Lu2Fe21B6 (Fm-3m)

The starting structure is that of Lu2Ni21B6 (Fm-3m), with Ni replaced by Fe.

Method
VASP relaxed the atoms and the lattice in PBE, with PBE PAW potentials (B, Fe_pv, Lu_3), a 520 eV cutoff, Gaussian smearing of 0.1 eV and 4×4×4 k-points along the computed cell's own vectors. The spins are collinear and spin–orbit coupling is left out, so no moment has an orbital part. An atom's moment is the part within a sphere round it, so the atoms' moments needn't add up to the cell's. In a test, such moments on V to Ni lay typically 0.2 to 0.4 μB from measured ordered moments.

Computing times, on virtual CPUs of a shared Intel Xeon server
Method | k-points | Work | Runs | Total CPU time
PBE (VASP) | 4×4×4 | 1 cell of 29 atoms, relaxed | 2 | 72 min
A total includes any relaxation, mostly from another method's geometry, and further runs for band edges, spin states, other properties or references, whose cells and meshes can differ.

The PBE formation energy is against the pure elements, each relaxed by the same method, and has no fitted corrections. In a test on known compounds, such values lay typically 0.05 eV per atom from measured enthalpies, and over 0.18 in one case of ten. It doesn't show whether the crystal is stable against other compounds.

Structure
The crystal is cubic (Fm-3m). Its 29-atom cell in extended XYZ format, in Å:
29
Lattice="0 5.3982 5.3982 5.3982 0 5.3982 5.3982 5.3982 0" pbc="T T T"
B 5.398 5.398 7.865
B 5.398 2.931 5.398
B 2.931 5.398 5.398
B 5.398 5.398 2.931
B 5.398 7.865 5.398
B 7.865 5.398 5.398
Fe 0 0 0
Fe 4.189 4.189 6.607
Fe 4.189 6.607 4.189
Fe 6.607 4.189 4.189
Fe 6.607 6.607 6.607
Fe 6.607 6.607 4.189
Fe 6.607 4.189 6.607
Fe 4.189 6.607 6.607
Fe 4.189 4.189 4.189
Fe 1.844 1.844 0
Fe 1.844 5.398 3.555
Fe 5.398 1.844 3.555
Fe 1.844 3.555 5.398
Fe 1.844 0 1.844
Fe 5.398 3.555 1.844
Fe 3.555 1.844 5.398
Fe 3.555 5.398 1.844
Fe 0 1.844 1.844
Fe 3.555 3.555 0
Fe 3.555 0 3.555
Fe 0 3.555 3.555
Lu 8.097 8.097 8.097
Lu 2.699 2.699 2.699

Spin moments in μB, in the same order of atoms:
PBE: −0.16 −0.16 −0.16 −0.16 −0.16 −0.16 2.57 1.91 1.91 1.91 1.91 1.91 1.91 1.91 1.91 2.21 2.21 2.21 2.21 2.21 2.21 2.21 2.21 2.21 2.21 2.21 2.21 −0.36 −0.36

Results
Property | Method and value
Net spin moment of the 29-atom cell | PBE gives 42.02 μB
Formation energy | PBE gives −0.203 eV/atom
Volume | PBE gives 10.85 Å³ per atom

In PBE the state given has antiparallel spins that don't cancel, and no gap or one of under 0.1 eV. Its spins started with sizes of 3 μB on Fe. The crystal was relaxed from a start with parallel spins. No other order was tried, so the true one is left open. The relaxation kept the symmetry of the atoms and their starting spins. Any distortions of under 0.02 Å were then averaged out.